Relaxed structures: TiVCl6

In TiVCl6, one V atom in 4 was replaced by Zr or Cd. All runs used one cell of 32 atoms, in which the atoms and the lattice relaxed.

TiVCl6 (C2/m), spin-polarized, relaxed in r2SCAN+D3(BJ):
{"group": "C2/m", "cell": {"a": 6.137, "b": 10.633, "c": 5.883, "beta": 90.05}, "sites": [["Cl", "4i", 0.1931, 0.5, 0.7569], ["Cl", "8j", 0.1534, 0.1534, 0.7573], ["Ti", "2a", 0, 0, 0], ["V", "2c", 0, 0, 0.5]]}

TiVCl6 (C2/m), spin-polarized, relaxed in rVV10:
{"group": "C2/m", "cell": {"a": 6.094, "b": 10.559, "c": 5.94, "beta": 90.09}, "sites": [["Cl", "4i", 0.1885, 0.5, 0.7541], ["Cl", "8j", 0.1558, 0.1557, 0.7548], ["Ti", "2a", 0, 0, 0], ["V", "2c", 0, 0, 0.5]]}

Zr substituting for V in TiVCl6 (C2/m), 1 in 4, spin-polarized, relaxed in r2SCAN+D3(BJ):
{"group": "C2/m", "cell": {"a": 13.334, "b": 10.707, "c": 12.356, "beta": 117.7}, "sites": [["Cl", "4i", 0.1247, 0.5, 0.6572], ["Cl", "4i", 0.1278, 0, 0.4107], ["Cl", "4i", 0.1299, 0.5, 0.1619], ["Cl", "4i", 0.1303, 0, 0.9076], ["Cl", "8j", 0.1247, 0.3452, 0.8895], ["Cl", "8j", 0.1287, 0.1526, 0.6402], ["Cl", "8j", 0.1305, 0.1577, 0.1443], ["Cl", "8j", 0.1305, 0.3466, 0.3926], ["Ti", "4i", 0.2384, 0.5, 0.8686], ["Ti", "4i", 0.2497, 0.5, 0.3756], ["V", "2c", 0, 0, 0.5], ["V", "4i", 0.0042, 0.5, 0.2528], ["Zr", "2a", 0, 0, 0]]}

Zr substituting for V in TiVCl6 (C2/m), 1 in 4, spin-polarized, relaxed in rVV10:
{"group": "C2/m", "cell": {"a": 13.353, "b": 10.641, "c": 12.277, "beta": 117.45}, "sites": [["Cl", "4i", 0.126, 0.5, 0.6539], ["Cl", "4i", 0.126, 0.5, 0.1585], ["Cl", "4i", 0.1271, 0, 0.4082], ["Cl", "4i", 0.131, 0, 0.9052], ["Cl", "8j", 0.1259, 0.3415, 0.8919], ["Cl", "8j", 0.1265, 0.3451, 0.3915], ["Cl", "8j", 0.1281, 0.1547, 0.6408], ["Cl", "8j", 0.131, 0.1605, 0.1461], ["Ti", "4i", 0.2377, 0.5, 0.8682], ["Ti", "4i", 0.248, 0.5, 0.3749], ["V", "2c", 0, 0, 0.5], ["V", "4i", 0.0019, 0.5, 0.7501], ["Zr", "2a", 0, 0, 0]]}

Cd substituting for V in TiVCl6 (C2/m), 1 in 4, spin-polarized, relaxed in r2SCAN+D3(BJ):
{"group": "C2/m", "cell": {"a": 13.508, "b": 10.642, "c": 12.298, "beta": 117.15}, "sites": [["Cd", "2a", 0, 0, 0], ["Cl", "4i", 0.1169, 0.5, 0.655], ["Cl", "4i", 0.1254, 0, 0.4091], ["Cl", "4i", 0.1348, 0.5, 0.1664], ["Cl", "4i", 0.1489, 0, 0.9182], ["Cl", "8j", 0.116, 0.3465, 0.8847], ["Cl", "8j", 0.1263, 0.153, 0.6388], ["Cl", "8j", 0.1353, 0.3477, 0.3951], ["Cl", "8j", 0.1495, 0.1561, 0.1523], ["Ti", "4i", 0.2367, 0.5, 0.8689], ["Ti", "4i", 0.2449, 0, 0.6216], ["V", "2c", 0, 0, 0.5], ["V", "4i", 0.0074, 0.5, 0.2545]]}

Cd substituting for V in TiVCl6 (C2/m), 1 in 4, spin-polarized, relaxed in rVV10:
{"group": "C2/m", "cell": {"a": 13.612, "b": 10.56, "c": 12.2, "beta": 116.8}, "sites": [["Cd", "2a", 0, 0, 0], ["Cl", "4i", 0.1147, 0.5, 0.6525], ["Cl", "4i", 0.1232, 0, 0.4051], ["Cl", "4i", 0.1341, 0.5, 0.1636], ["Cl", "4i", 0.1495, 0, 0.9147], ["Cl", "8j", 0.1134, 0.3449, 0.8844], ["Cl", "8j", 0.1251, 0.1554, 0.6389], ["Cl", "8j", 0.1348, 0.345, 0.397], ["Cl", "8j", 0.1506, 0.1596, 0.1541], ["Ti", "4i", 0.2371, 0.5, 0.8697], ["Ti", "4i", 0.2447, 0, 0.6208], ["V", "2c", 0, 0, 0.5], ["V", "4i", 0.0098, 0.5, 0.2559]]}
